Relaxed structures from a DFT study of F on O's site in ZrO2 (P42/nmc)

They can include metastable forms and reference structures, such as a clean host or a free molecule. Learned potentials proposed many of the starting structures, and made any amorphous part.

A periodic cell (FO39Zr20, charge +1), relaxed in r2SCAN:
60
Lattice="3.6008 7.2017 -5.2272 3.6008 7.2017 5.2272 7.2017 -3.6008 -5.2272" pbc="T T T"
O 9.88 2.684 -8.095
O 8.11 4.513 -7.608
Zr 6.316 4.525 -6.541
Zr 9.918 4.514 -6.539
O 6.302 2.701 -5.517
O 9.896 2.719 -5.493
O 6.222 6.338 -5.492
O 9.915 6.316 -5.493
O 13.592 9.927 -5.484
O 8.107 0.948 -4.969
O 4.493 4.453 -4.968
O 8.067 4.543 -5.001
O 8.091 8.116 -5.013
O 11.735 8.115 -4.974
Zr 4.514 2.634 -3.952
Zr 8.119 -0.757 -3.855
Zr 8.09 2.768 -3.95
Zr 4.487 6.158 -3.856
Zr 8.089 6.339 -3.937
Zr 11.711 6.308 -3.911
Zr 8.111 9.897 -3.922
Zr 11.697 9.904 -3.926
O 6.304 -0.892 -2.879
O 2.724 2.685 -2.88
O 6.302 2.701 -2.891
O 9.88 2.714 -2.88
O 6.302 6.293 -2.877
O 9.883 6.284 -2.89
O 6.325 9.915 -2.866
O 9.905 9.903 -2.891
O 4.533 0.904 -2.396
O 8.118 0.863 -2.361
O 4.488 4.539 -2.36
O 8.073 4.498 -2.396
O 8.099 8.094 -2.38
O 11.694 8.068 -2.356
O 8.115 11.736 -2.355
O 4.502 8.098 -2.338
Zr 2.772 0.908 -1.368
Zr 9.835 4.493 -1.367
Zr 6.319 0.9 -1.309
Zr 2.672 4.499 -1.288
Zr 6.286 4.502 -1.308
Zr 6.29 8.091 -1.313
Zr 9.893 8.08 -1.313
Zr 6.337 11.704 -1.288
O 2.608 2.674 -0.258
O 6.302 2.7 -0.273
O 6.288 6.286 -0.264
O 9.983 6.266 -0.265
O 6.311 9.883 -0.265
O 8.112 4.488 0.213
O 8.135 8.058 0.226
O 4.466 4.485 0.255
O 4.501 8.101 0.3
F 0.896 0.898 0.376
Zr 4.494 6.292 1.316
Zr 8.116 6.263 1.291
O 6.321 6.319 2.338
O 4.502 8.102 2.957

A periodic cell (FO39Zr20, charge -1), relaxed in r2SCAN:
60
Lattice="3.6008 7.2017 -5.2272 3.6008 7.2017 5.2272 7.2017 -3.6008 -5.2272" pbc="T T T"
O 9.878 2.694 -8.081
O 8.145 4.547 -7.628
Zr 6.372 4.54 -6.56
Zr 9.903 4.445 -6.511
O 10.196 6.273 -5.687
O 9.832 2.657 -5.488
O 6.323 2.762 -5.486
O 13.511 9.988 -5.484
O 6.137 6.322 -5.423
O 8.258 7.937 -5.165
O 8.044 0.861 -4.96
O 8.11 4.585 -5.017
O 11.782 8.122 -4.934
O 4.4 4.502 -4.826
Zr 11.647 6.249 -3.974
Zr 8.059 9.65 -4.011
Zr 4.437 2.693 -3.874
Zr 8.071 2.737 -3.943
Zr 4.496 6.328 -3.861
Zr 7.866 6.349 -3.862
Zr 11.667 9.906 -3.931
Zr 8.356 -0.846 -3.747
O 9.827 6.171 -3.065
O 6.359 -0.789 -3.043
O 6.274 2.649 -2.895
O 9.866 2.801 -2.924
O 9.851 9.957 -2.864
O 2.651 2.653 -2.824
O 6.185 6.135 -2.702
O 6.493 10.13 -2.701
O 4.511 0.913 -2.438
O 8.191 0.932 -2.363
O 7.974 4.444 -2.4
O 8.123 8.027 -2.406
O 11.642 8.074 -2.36
O 4.493 8.186 -2.343
O 4.42 4.421 -2.246
O 8.143 12.022 -2.151
Zr 2.777 0.87 -1.376
Zr 6.338 0.86 -1.412
Zr 9.77 4.506 -1.442
Zr 2.606 4.473 -1.289
Zr 6.306 8.088 -1.305
Zr 9.888 8.165 -1.28
Zr 6.224 4.473 -1.209
Zr 6.344 11.729 -1.182
O 9.665 6.313 -0.466
O 6.305 2.62 -0.258
O 2.677 2.662 -0.204
O 6.315 6.302 -0.212
O 6.27 9.869 -0.209
O 8.032 4.472 0.23
O 8.094 8.16 0.204
F 0.609 1.014 0.306
O 4.504 8.012 0.296
O 4.518 4.443 0.386
Zr 8.17 6.317 1.211
Zr 4.539 6.239 1.401
O 6.385 6.356 2.381
O 4.502 8.087 2.982

A periodic cell (FO39Zr20, charge -1), relaxed in r2SCAN:
60
Lattice="3.6008 7.2017 -5.2272 3.6008 7.2017 5.2272 7.2017 -3.6008 -5.2272" pbc="T T T"
O 10.134 2.853 -7.939
O 8.259 4.547 -7.673
Zr 6.361 4.44 -6.7
Zr 9.986 4.52 -6.414
O 6.683 2.611 -5.862
O 9.838 2.662 -5.465
O 6.276 6.203 -5.457
O 9.859 6.415 -5.469
O 13.678 9.947 -5.406
O 4.743 4.203 -5.159
O 11.514 8.319 -5.151
O 8.137 0.801 -5.021
O 8.153 4.535 -5.037
O 8 8.078 -5.014
F 4.718 7.993 -4.582
Zr 8.035 2.69 -4.082
Zr 8.19 9.945 -4.066
Zr 4.496 5.881 -4.001
Zr 8.09 6.304 -3.986
Zr 11.694 6.559 -4.041
Zr 4.249 2.623 -3.859
Zr 8.192 -0.852 -3.76
Zr 12 9.905 -3.845
O 6.25 2.386 -3.211
O 9.993 10.18 -3.216
O 6.301 -0.781 -2.905
O 2.498 2.48 -2.756
O 9.765 2.691 -2.836
O 9.932 6.187 -2.823
O 6.244 6.375 -2.819
O 6.462 9.896 -2.845
O 7.926 4.459 -2.488
O 8.268 8.103 -2.465
O 11.684 8.184 -2.451
O 4.401 0.837 -2.441
O 8.189 0.786 -2.389
O 4.533 4.329 -2.443
O 8.076 11.78 -2.39
O 4.575 8.463 -2.064
Zr 6.306 0.943 -1.47
Zr 9.722 4.425 -1.444
Zr 6.48 8.129 -1.42
Zr 2.727 0.838 -1.268
Zr 2.691 4.474 -1.309
Zr 6.249 4.657 -1.249
Zr 9.969 7.895 -1.247
Zr 6.35 11.69 -1.25
O 5.936 2.752 -0.61
O 2.666 2.674 -0.234
O 10.019 6.104 -0.202
O 6.256 6.427 -0.206
O 6.189 9.832 -0.209
O 8.033 4.447 0.126
O 8.207 8.088 0.138
O 4.443 4.598 0.194
O 4.226 8.159 0.565
Zr 8.128 6.257 1.304
Zr 4.436 6.345 1.43
O 6.341 6.214 2.332
O 4.454 7.734 3.234

A periodic cell (FO95Zr48, charge +1), relaxed in r2SCAN:
144
Lattice="0 -7.2017 10.4544 7.2017 -10.8025 0 7.2017 10.8025 0" pbc="T T T"
O 4.47 0.902 0.242
O 11.733 0.901 0.243
O 4.538 -6.32 0.266
O 8.1 -6.24 0.274
O 4.463 -2.679 0.267
O 8.1 -2.68 0.255
O 11.741 -2.679 0.267
O 8.101 0.903 0.257
O 4.462 4.482 0.267
O 8.103 4.483 0.267
O 8.102 8.042 0.281
F 0.898 0.901 0.373
Zr 4.5 -4.5 1.298
Zr 11.704 -4.5 1.298
Zr 8.101 -4.444 1.309
Zr 4.502 -0.891 1.307
Zr 8.101 -0.889 1.307
Zr 11.7 -0.891 1.307
Zr 4.505 2.694 1.308
Zr 8.103 2.69 1.314
Zr 11.7 2.694 1.308
Zr 8.102 6.247 1.317
Zr 8.102 -7.956 1.369
Zr 0.9 -1.042 1.372
O 9.91 -8.083 2.35
O 2.695 -4.495 2.346
O 6.307 -4.505 2.341
O 9.896 -4.505 2.341
O 6.297 -0.895 2.338
O 9.905 -0.894 2.338
O 6.298 2.697 2.341
O 9.906 2.696 2.341
O 6.308 6.308 2.346
O 6.292 -8.084 2.351
O 2.709 -0.914 2.353
O 13.494 -0.915 2.352
O 8.101 -9.903 2.874
O 4.491 -6.291 2.876
O 8.101 -6.337 2.87
O 0.9 -2.662 2.88
O 4.508 -2.709 2.879
O 8.101 -2.69 2.87
O 11.694 -2.71 2.879
O 4.495 0.901 2.87
O 8.101 0.9 2.881
O 11.708 0.901 2.869
O 4.511 4.512 2.876
O 8.102 4.493 2.896
Zr 6.313 -9.907 3.915
Zr 2.705 -6.299 3.931
Zr 6.281 -6.301 3.925
Zr 9.923 -6.302 3.926
Zr 2.721 -2.702 3.934
Zr 6.302 -2.694 3.918
Zr 9.9 -2.695 3.918
Zr 13.482 -2.701 3.934
Zr 2.689 0.894 3.915
Zr 6.296 0.904 3.921
Zr 9.907 0.904 3.92
Zr 6.297 4.504 3.931
O 6.307 -11.703 4.96
O 6.302 -8.105 4.954
O 9.901 -8.106 4.954
O 2.706 -4.502 4.963
O 6.298 -4.495 4.953
O 9.907 -4.495 4.953
O 13.497 -4.502 4.963
O 2.695 -0.901 4.959
O 6.303 -0.897 4.953
O 9.902 -0.896 4.953
O 6.296 2.702 4.958
O 9.907 2.701 4.958
O 4.503 -9.906 5.488
O 8.102 -9.905 5.49
O 4.513 -6.301 5.481
O 8.102 -6.296 5.484
O 11.689 -6.301 5.481
O 0.899 -2.711 5.501
O 4.498 -2.694 5.488
O 8.102 -2.695 5.489
O 11.706 -2.693 5.489
O 4.498 0.896 5.487
O 8.101 0.909 5.503
O 8.101 4.502 5.539
Zr 8.101 -11.706 6.532
Zr 4.513 -8.11 6.518
Zr 8.102 -8.102 6.519
Zr 11.691 -8.11 6.518
Zr 4.513 -4.495 6.521
Zr 8.102 -4.494 6.522
Zr 11.691 -4.495 6.521
Zr 4.501 -0.896 6.537
Zr 8.102 -0.896 6.533
Zr 11.703 -0.895 6.537
Zr 0.9 -4.496 6.558
Zr 8.101 2.696 6.555
O 6.301 -11.708 7.572
O 9.902 -11.709 7.572
O 2.717 -8.081 7.571
O 6.308 -8.109 7.564
O 9.896 -8.109 7.564
O 2.718 -4.518 7.574
O 6.309 -4.492 7.565
O 9.895 -4.492 7.565
O 13.486 -4.518 7.574
O 6.302 -0.891 7.571
O 9.902 -0.892 7.571
O 6.285 2.722 7.572
O 8.101 -13.521 8.118
O 4.496 -9.896 8.106
O 8.102 -9.91 8.104
O 4.531 -6.299 8.081
O 8.102 -6.302 8.099
O 11.673 -6.299 8.081
O 4.498 -2.706 8.106
O 8.101 -2.692 8.109
O 11.706 -2.706 8.106
O 4.505 0.906 8.106
O 8.102 0.922 8.121
O 0.9 -6.298 8.205
Zr 6.301 -9.895 9.133
Zr 9.903 -9.895 9.133
Zr 2.77 -6.3 9.102
Zr 6.32 -6.3 9.144
Zr 9.885 -6.301 9.144
Zr 13.434 -6.3 9.102
Zr 6.298 -2.706 9.136
Zr 9.905 -2.706 9.136
Zr 6.299 -13.504 9.156
Zr 2.702 -9.898 9.158
Zr 2.702 -2.702 9.156
Zr 6.3 0.904 9.158
O 6.393 -15.328 10.193
O 6.278 -11.683 10.18
O 9.924 -11.683 10.18
O 2.606 -8.075 10.193
O 6.29 -8.095 10.183
O 9.912 -8.095 10.183
O 13.6 -8.075 10.193
O 2.603 -4.526 10.193
O 6.29 -4.505 10.184
O 9.915 -4.506 10.184
O 6.279 -0.917 10.182
O 9.925 -0.917 10.182

A periodic cell (FO95Zr48, charge -1), relaxed in r2SCAN:
144
Lattice="0 -7.2017 10.4544 7.2017 -10.8025 0 7.2017 10.8025 0" pbc="T T T"
O 11.517 -2.618 0.138
O 8.357 7.914 0.13
O 11.735 0.836 0.213
O 4.483 0.925 0.242
O 8.129 4.538 0.246
O 4.636 -6.395 0.278
O 8.082 -6.258 0.274
O 4.519 -2.656 0.263
O 8.045 -2.696 0.267
O 8.054 0.964 0.258
O 4.444 4.536 0.285
F 1.005 0.841 0.47
Zr 4.486 -4.531 1.258
Zr 8.131 -4.461 1.294
Zr 11.767 -4.355 1.259
Zr 0.837 -1.22 1.267
Zr 4.462 -0.874 1.299
Zr 8.148 -0.87 1.282
Zr 11.705 2.62 1.281
Zr 8.11 2.748 1.298
Zr 4.519 2.751 1.306
Zr 8.094 -8.004 1.389
Zr 11.901 -0.965 1.354
Zr 7.96 6.302 1.375
O 9.933 -8.054 2.314
O 6.256 -8.003 2.347
O 2.663 -4.502 2.266
O 6.326 -4.474 2.323
O 9.941 -4.471 2.328
O 6.291 -0.895 2.317
O 9.97 -0.912 2.27
O 6.326 2.655 2.332
O 9.917 2.71 2.316
O 2.645 -0.9 2.354
O 13.613 -0.694 2.465
O 6.243 6.135 2.466
O 8.117 -6.309 2.866
O 4.484 -6.208 2.883
O 0.899 -2.747 2.867
O 4.492 -2.704 2.865
O 8.118 -2.663 2.864
O 11.739 -2.671 2.853
O 4.492 0.894 2.861
O 8.13 0.862 2.865
O 11.723 0.939 2.861
O 4.513 4.39 2.921
O 8.097 4.46 2.906
O 8.113 -9.624 2.974
Zr 6.328 -9.881 3.948
Zr 2.706 -6.281 3.901
Zr 6.285 -6.269 3.894
Zr 9.935 -6.305 3.9
Zr 2.73 -2.676 3.919
Zr 6.304 -2.683 3.868
Zr 9.911 -2.686 3.895
Zr 13.511 -2.7 3.937
Zr 2.694 0.909 3.897
Zr 6.31 0.889 3.877
Zr 9.929 0.913 3.888
Zr 6.287 4.498 3.971
O 9.912 -8.093 4.948
O 2.679 -4.49 4.933
O 6.3 -4.467 4.937
O 9.927 -4.495 4.929
O 6.308 -0.9 4.944
O 9.92 -0.881 4.91
O 9.911 2.712 4.929
O 6.3 -11.707 4.99
O 6.295 -8.047 4.966
O 13.505 -4.479 4.996
O 2.671 -0.886 4.951
O 6.294 2.66 4.964
O 4.522 -9.892 5.473
O 8.064 -9.899 5.517
O 4.498 -6.277 5.479
O 8.105 -6.279 5.476
O 11.726 -6.3 5.494
O 0.901 -2.699 5.488
O 4.47 -2.683 5.479
O 8.131 -2.686 5.465
O 11.693 -2.689 5.466
O 4.487 0.885 5.468
O 8.114 0.907 5.475
O 8.076 4.497 5.556
Zr 8.086 -11.694 6.545
Zr 4.528 -8.084 6.505
Zr 8.084 -8.081 6.508
Zr 11.695 -8.123 6.501
Zr 4.503 -4.479 6.512
Zr 8.095 -4.479 6.499
Zr 11.69 -4.48 6.515
Zr 4.499 -0.881 6.533
Zr 8.095 -0.884 6.507
Zr 11.728 -0.884 6.519
Zr 0.903 -4.482 6.551
Zr 8.098 2.678 6.553
O 9.888 -8.155 7.527
O 2.73 -8.119 7.543
O 2.718 -4.551 7.548
O 6.304 -4.477 7.549
O 9.882 -4.491 7.536
O 9.903 -0.896 7.513
O 6.302 -11.804 7.577
O 9.9 -11.713 7.558
O 6.309 -8.087 7.566
O 13.489 -4.569 7.58
O 6.303 -0.932 7.571
O 6.279 2.74 7.578
O 8.111 -13.57 8.115
O 4.554 -9.929 8.062
O 8.057 -9.945 8.092
O 4.53 -6.308 8.078
O 8.092 -6.295 8.079
O 11.635 -6.314 8.064
O 11.713 -2.768 8.092
O 4.485 -2.725 8.109
O 8.106 -2.7 8.091
O 4.527 0.883 8.071
O 8.088 0.915 8.078
O 0.912 -6.338 8.235
Zr 2.741 -9.919 9.104
Zr 9.891 -9.883 9.097
Zr 2.773 -6.303 9.12
Zr 9.856 -6.302 9.136
Zr 13.408 -6.306 9.064
Zr 6.297 -2.701 9.11
Zr 9.913 -2.718 9.109
Zr 6.305 -13.526 9.176
Zr 6.302 -9.888 9.172
Zr 6.317 -6.291 9.154
Zr 2.694 -2.695 9.179
Zr 6.309 0.898 9.201
O 9.692 -8.072 10.094
O 10.204 -0.962 10.057
O 6.458 -15.401 10.198
O 6.267 -11.705 10.162
O 9.85 -11.686 10.154
O 2.677 -8.096 10.163
O 6.302 -8.071 10.168
O 13.671 -8.068 10.202
O 2.61 -4.522 10.176
O 6.275 -4.463 10.169
O 9.928 -4.508 10.173
O 6.24 -0.923 10.205

A periodic cell (FO39Zr20, charge -1), relaxed in r2SCAN:
60
Lattice="3.6008 7.2017 -5.2272 3.6008 7.2017 5.2272 7.2017 -3.6008 -5.2272" pbc="T T T"
O 9.839 2.603 -8.121
O 9.954 6.113 -7.971
O 8.107 4.447 -7.544
Zr 9.929 4.513 -6.45
Zr 6.316 4.557 -6.539
O 6.311 2.725 -5.469
O 10.031 2.7 -5.497
O 6.197 6.332 -5.49
O 13.708 9.967 -5.485
O 9.955 6.355 -5.445
O 8.306 0.994 -5.075
O 8.105 4.526 -4.954
O 8.096 8.084 -5.018
O 11.778 8.175 -4.969
O 4.483 4.421 -4.917
Zr 4.654 2.543 -3.959
Zr 8.012 -0.628 -3.894
Zr 8.028 2.689 -3.896
Zr 8.155 6.314 -3.896
Zr 11.78 6.365 -3.91
Zr 8.05 9.861 -3.918
Zr 11.637 9.953 -3.869
Zr 4.499 6.185 -3.809
O 2.791 2.702 -2.909
O 9.883 2.759 -2.881
O 6.366 6.328 -2.89
O 6.271 9.89 -2.89
O 6.3 2.876 -2.753
O 9.919 6.275 -2.846
O 9.872 9.915 -2.838
O 4.559 0.893 -2.402
O 8.154 0.933 -2.353
O 11.676 8.039 -2.36
O 8.131 8.116 -2.389
O 8.095 4.551 -2.349
O 4.538 4.654 -2.298
O 4.477 7.893 -2.266
O 8.111 11.757 -2.33
Zr 2.787 0.906 -1.35
Zr 9.85 4.485 -1.376
Zr 6.348 0.92 -1.318
Zr 2.706 4.514 -1.333
Zr 6.286 8.096 -1.344
Zr 9.901 8.089 -1.253
Zr 6.304 4.517 -1.238
Zr 6.375 11.736 -1.233
O 2.714 2.676 -0.293
O 6.202 6.313 -0.264
O 6.214 9.909 -0.307
O 6.322 2.684 -0.217
O 10.031 6.257 -0.218
O 7.963 8.055 0.124
O 4.526 4.46 0.307
O 8.14 4.516 0.258
O 4.481 8.14 0.361
F 0.98 0.959 0.454
Zr 4.526 6.299 1.303
Zr 8.253 6.363 1.322
O 6.374 6.313 2.34
O 4.54 8.111 3.001

A periodic cell (FO39Zr20, charge -1), relaxed in r2SCAN:
60
Lattice="3.6008 7.2017 -5.2272 3.6008 7.2017 5.2272 7.2017 -3.6008 -5.2272" pbc="T T T"
O 9.809 2.668 -8.042
O 7.96 4.456 -7.635
Zr 9.807 4.545 -6.641
Zr 6.217 4.452 -6.406
O 9.639 6.361 -5.77
O 6.289 2.565 -5.46
O 6.292 6.343 -5.481
O 9.859 2.814 -5.422
O 13.749 9.731 -5.333
O 8.126 0.967 -4.996
O 7.998 4.479 -5.015
O 11.6 8.03 -5.011
O 8.028 8.217 -5.037
O 4.808 4.391 -4.667
Zr 8.127 6.35 -4.058
Zr 8.041 -0.822 -4.02
Zr 4.56 2.479 -4.032
Zr 11.675 9.879 -3.956
Zr 8.082 2.74 -3.897
Zr 11.86 6.311 -3.816
Zr 8.065 9.929 -3.758
Zr 4.495 6.122 -3.678
O 6.255 -1.29 -3.173
O 9.938 6.541 -3.154
O 9.904 2.57 -2.81
O 2.861 2.662 -2.816
O 6.253 2.787 -2.803
O 6.4 6.295 -2.832
O 6.159 9.788 -2.835
O 9.929 9.785 -2.843
O 7.907 0.694 -2.505
O 8.266 4.642 -2.532
O 4.573 0.779 -2.45
O 11.794 8.025 -2.379
O 8.069 8.131 -2.377
O 4.482 7.893 -2.284
O 4.537 4.719 -2.055
O 8.019 11.448 -2.084
Zr 6.537 4.482 -1.389
Zr 9.936 7.994 -1.426
Zr 6.046 11.695 -1.36
Zr 2.8 0.889 -1.346
Zr 9.845 4.227 -1.271
Zr 6.27 8.063 -1.335
Zr 6.317 1.154 -1.203
Zr 2.706 4.546 -1.167
O 10.188 6.177 -0.527
O 2.484 2.63 -0.285
O 6.197 6.218 -0.179
O 6.381 9.897 -0.196
O 6.079 2.889 -0.087
O 8.198 4.505 0.175
O 8.138 7.899 0.168
O 4.476 8.2 0.256
F 0.906 0.774 0.367
O 4.101 4.517 0.562
Zr 4.44 6.411 1.259
Zr 7.951 6.195 1.368
O 6.183 6.259 2.414
O 4.474 8.12 2.896

A periodic cell (FO95Zr48, charge -1), relaxed in r2SCAN:
144
Lattice="0 -7.2017 10.4544 7.2017 -10.8025 0 7.2017 10.8025 0" pbc="T T T"
O 11.736 -2.682 0.24
O 4.48 0.927 0.234
O 11.731 0.945 0.209
O 4.471 4.528 0.246
O 8.112 4.498 0.246
O 4.572 -6.367 0.252
O 8.113 -6.236 0.261
O 4.484 -2.704 0.264
O 7.989 -2.683 0.277
O 7.975 0.924 0.292
O 8.243 8.031 0.305
F 1.138 0.915 0.423
Zr 4.5 -0.885 1.246
Zr 11.7 -0.869 1.222
Zr 8.094 -7.957 1.335
Zr 4.495 -4.512 1.265
Zr 11.699 -4.495 1.297
Zr 8.089 -4.433 1.281
Zr 8.089 -0.88 1.326
Zr 4.497 2.717 1.266
Zr 8.08 2.702 1.281
Zr 11.678 2.702 1.327
Zr 8.09 6.255 1.294
Zr 0.906 -1.044 1.393
O 6.296 -8.092 2.336
O 9.908 -8.093 2.332
O 2.685 -4.518 2.321
O 6.309 -4.545 2.324
O 9.878 -4.533 2.314
O 2.748 -0.923 2.349
O 6.258 -0.908 2.335
O 9.927 -0.904 2.347
O 6.293 2.699 2.322
O 9.88 2.689 2.328
O 6.313 6.302 2.333
O 13.461 -0.927 2.364
O 4.492 0.925 2.843
O 11.701 0.929 2.849
O 4.508 4.515 2.847
O 8.094 -9.939 2.885
O 8.098 -6.364 2.87
O 4.48 -6.319 2.873
O 4.505 -2.775 2.862
O 11.685 -2.761 2.856
O 0.893 -2.654 2.895
O 8.098 -2.691 2.871
O 8.095 0.869 2.888
O 8.09 4.492 2.888
Zr 6.308 -9.909 3.907
Zr 2.689 -6.294 3.916
Zr 6.285 -6.3 3.912
Zr 9.919 -6.295 3.902
Zr 2.728 -2.707 3.914
Zr 6.289 -2.699 3.905
Zr 9.905 -2.672 3.906
Zr 13.463 -2.681 3.923
Zr 2.703 0.9 3.896
Zr 6.276 0.905 3.899
Zr 9.905 0.904 3.909
Zr 6.285 4.504 3.92
O 6.31 -8.107 4.942
O 9.89 -8.101 4.947
O 2.685 -4.508 4.939
O 6.3 -4.505 4.933
O 9.913 -4.491 4.921
O 13.458 -4.494 4.941
O 2.706 -0.903 4.932
O 6.273 -0.897 4.93
O 9.879 -0.883 4.949
O 6.281 2.702 4.941
O 9.871 2.707 4.944
O 6.303 -11.689 4.953
O 11.688 -6.308 5.432
O 4.49 0.908 5.442
O 4.487 -9.894 5.471
O 8.112 -9.903 5.494
O 4.508 -6.309 5.472
O 8.104 -6.292 5.481
O 0.885 -2.709 5.5
O 4.497 -2.725 5.461
O 8.093 -2.689 5.48
O 11.696 -2.646 5.463
O 8.077 0.911 5.506
O 8.072 4.509 5.531
Zr 8.121 -11.704 6.533
Zr 4.536 -8.105 6.528
Zr 8.115 -8.101 6.516
Zr 11.705 -8.105 6.495
Zr 4.526 -4.509 6.523
Zr 8.119 -4.487 6.519
Zr 11.708 -4.48 6.482
Zr 4.513 -0.903 6.501
Zr 8.103 -0.893 6.535
Zr 0.906 -4.489 6.558
Zr 11.718 -0.872 6.553
Zr 8.141 2.694 6.552
O 9.908 -11.803 7.527
O 2.735 -8.08 7.548
O 6.332 -8.102 7.545
O 2.717 -4.539 7.542
O 6.327 -4.523 7.541
O 9.9 -4.398 7.519
O 6.318 -0.961 7.533
O 6.327 -11.674 7.557
O 9.923 -8.104 7.57
O 13.503 -4.473 7.552
O 9.901 -0.86 7.555
O 6.294 2.723 7.552
O 11.663 -6.133 7.943
O 4.512 0.74 7.979
O 8.108 -13.528 8.117
O 4.519 -9.89 8.096
O 8.159 -9.894 8.113
O 4.541 -6.302 8.076
O 8.153 -6.303 8.108
O 4.515 -2.736 8.088
O 8.11 -2.687 8.105
O 11.728 -2.676 8.09
O 8.087 0.956 8.134
O 0.897 -6.326 8.212
Zr 6.346 -9.911 9.13
Zr 10.021 -9.781 9.127
Zr 9.994 -6.388 9.123
Zr 13.362 -6.391 9.064
Zr 2.766 -6.285 9.102
Zr 6.357 -6.272 9.137
Zr 9.918 -2.754 9.115
Zr 2.72 -2.639 9.133
Zr 6.307 -2.627 9.124
Zr 6.211 1.054 9.144
Zr 6.316 -13.568 9.154
Zr 2.699 -9.919 9.154
O 6.246 -8.088 10.147
O 9.998 -0.956 10.149
O 6.476 -15.387 10.179
O 6.267 -11.718 10.153
O 9.921 -11.632 10.154
O 2.701 -8.087 10.163
O 2.669 -4.474 10.155
O 6.267 -4.455 10.153
O 9.894 -4.537 10.164
O 6.301 -0.855 10.17
O 9.706 -8.08 10.282
O 6.63 2.776 10.286

A periodic cell (FO39Zr20, charge +1), relaxed in HSE06:
60
Lattice="3.6008 7.2017 -5.2272 3.6008 7.2017 5.2272 7.2017 -3.6008 -5.2272" pbc="T T T"
O 9.884 2.682 -8.109
O 8.109 4.514 -7.594
Zr 6.315 4.524 -6.545
Zr 9.915 4.511 -6.542
O 6.301 2.701 -5.532
O 9.894 2.718 -5.507
O 6.22 6.338 -5.506
O 9.915 6.316 -5.506
O 13.596 9.93 -5.498
O 8.107 0.949 -4.952
O 4.495 4.454 -4.952
O 8.065 4.545 -4.988
O 8.087 8.114 -4.999
O 11.737 8.115 -4.959
Zr 4.515 2.631 -3.952
Zr 8.117 -0.754 -3.856
Zr 8.089 2.77 -3.95
Zr 4.486 6.158 -3.853
Zr 8.089 6.336 -3.932
Zr 11.714 6.309 -3.906
Zr 8.112 9.898 -3.92
Zr 11.699 9.903 -3.921
O 6.306 -0.89 -2.891
O 2.728 2.682 -2.895
O 6.301 2.701 -2.906
O 9.88 2.718 -2.897
O 6.298 6.292 -2.893
O 9.883 6.283 -2.905
O 6.321 9.919 -2.882
O 9.904 9.903 -2.907
O 4.533 0.904 -2.38
O 8.075 4.495 -2.381
O 8.098 8.091 -2.368
O 8.119 0.86 -2.349
O 4.488 4.54 -2.348
O 4.503 8.101 -2.32
O 11.693 8.067 -2.34
O 8.112 11.737 -2.341
Zr 2.767 0.907 -1.375
Zr 9.836 4.494 -1.371
Zr 6.321 0.901 -1.31
Zr 2.668 4.498 -1.29
Zr 6.289 4.501 -1.31
Zr 6.293 8.088 -1.313
Zr 9.893 8.078 -1.316
Zr 6.335 11.707 -1.287
O 2.607 2.671 -0.271
O 6.302 2.7 -0.287
O 6.287 6.285 -0.28
O 9.984 6.264 -0.279
O 6.313 9.884 -0.281
O 8.117 4.487 0.229
O 8.137 8.057 0.24
O 4.464 4.485 0.267
O 4.5 8.104 0.313
F 0.897 0.9 0.398
Zr 4.496 6.295 1.317
Zr 8.116 6.263 1.292
O 6.322 6.32 2.322
O 4.5 8.102 2.973

A periodic cell (FO39Zr20, charge -1), relaxed in HSE06:
60
Lattice="3.6008 7.2017 -5.2272 3.6008 7.2017 5.2272 7.2017 -3.6008 -5.2272" pbc="T T T"
O 10.125 2.863 -7.95
O 8.252 4.55 -7.659
Zr 6.356 4.444 -6.701
Zr 9.977 4.515 -6.412
O 6.686 2.615 -5.867
O 9.836 2.657 -5.479
O 6.281 6.206 -5.474
O 9.859 6.409 -5.486
O 13.668 9.947 -5.414
O 4.758 4.207 -5.147
O 11.503 8.309 -5.139
O 8.136 0.804 -5.009
O 8.157 4.537 -5.019
O 7.993 8.077 -4.996
F 4.724 8.003 -4.577
Zr 8.04 2.691 -4.087
Zr 8.185 9.944 -4.069
Zr 4.482 5.881 -4.002
Zr 8.087 6.306 -3.983
Zr 11.7 6.55 -4.042
Zr 4.251 2.631 -3.859
Zr 8.192 -0.842 -3.755
Zr 11.996 9.897 -3.845
O 6.258 2.392 -3.212
O 9.984 10.175 -3.217
O 6.301 -0.772 -2.923
O 6.459 9.886 -2.856
O 2.504 2.469 -2.77
O 9.768 2.703 -2.845
O 9.931 6.201 -2.837
O 6.243 6.361 -2.832
O 7.936 4.463 -2.468
O 4.41 0.84 -2.429
O 8.192 0.78 -2.374
O 4.528 4.341 -2.437
O 8.259 8.094 -2.442
O 11.69 8.171 -2.444
O 8.071 11.783 -2.375
O 4.567 8.466 -2.058
Zr 6.308 0.938 -1.47
Zr 9.732 4.436 -1.447
Zr 6.466 8.119 -1.424
Zr 2.732 0.84 -1.271
Zr 2.692 4.475 -1.311
Zr 6.256 4.645 -1.251
Zr 9.965 7.907 -1.245
Zr 6.348 11.685 -1.232
O 5.937 2.749 -0.613
O 2.667 2.679 -0.252
O 10.019 6.115 -0.225
O 6.262 6.415 -0.228
O 6.199 9.827 -0.214
O 8.046 4.451 0.139
O 4.449 4.596 0.203
O 8.198 8.086 0.152
O 4.228 8.15 0.566
Zr 8.128 6.259 1.303
Zr 4.435 6.342 1.432
O 6.341 6.212 2.314
O 4.459 7.737 3.236
